Computed properties of In3BAs2Sb2 (Cm)

The starting structure is that of InAs (F-43m), with 1/4 of the In replaced by B and 1/2 of the As replaced by Sb in one ordered arrangement.

r2SCAN: meta-GGA DFT (our DFT code), gave the structure
HSE06: hybrid DFT (our DFT code), at the r2SCAN geometry
PBEsol: plane-wave DFT (our DFT code), relaxed for itself

Computing times, on virtual CPUs of a shared Intel Xeon server
Method | k-points | One run
r2SCAN (our DFT code) | 7×7×4 | 2.2 min on 2 CPUs
r2SCAN (VASP) | 7×7×4 | not given
PBEsol (our DFT code) | 7×7×4 | 2.6 min on 1 CPU
r2SCAN+D4 (our DFT code) | 7×7×4 | 2 min on 1 CPU
HSE06 (our DFT code) | 4×4×2 | 3 min on 1 CPU
HISS+SOC (our DFT code) | 4×4×2 | 5.5 min on 4 CPUs
One run is the wall time to compute the 8-atom cell from scratch, at fixed geometry with those k-points, plus any analysis of its bands, orbitals and charges, which differs between methods.

Spin-orbit coupling is left out of the properties listed below, though the crystal holds Sb. The hardness isn't simulated, but is estimated as 0.151 times the shear modulus, by Teter's empirical rule. In tests on known covalent crystals, that was typically within 20% of the measured hardness, and at times 50% off. It leaves out the hardening of real samples by alloying, dopants and other defects.

The crystal is monoclinic (Cm). Its primitive cell in extended XYZ format, in Å:
8
Lattice="7.0077 -2.1053 0.043 7.0077 2.1053 0.043 -1.2298 0 7.3498" pbc="T T T"
B 2.45 0 0.428
As 0.397 0 0.071
As 6.265 0 3.707
In 5.286 0 6.141
In 12.797 0 2.271
In 8.849 0 4.161
Sb 10.044 0 1.584
Sb 2.473 0 5.846

Property | r2SCAN | HSE06 | PBEsol
Band gap (eV) | 0.00 | 0.25 | 0.00
Formation energy (eV/atom) | −0.082 | n/a | 0.060
Volume per atom (Å³) | 27.14 | n/a | 26.68
Bulk modulus (GPa) | n/a | n/a | 58
Vickers hardness estimate (GPa) | n/a | n/a | 4.4

It has no band gap in r2SCAN. The machine-learned potential MACE-MPA-0+D3(BJ) disagrees on the Vickers hardness estimate, giving 2.8 GPa.

At 0 K, PBEsol finds no imaginary vibration at the zone centre.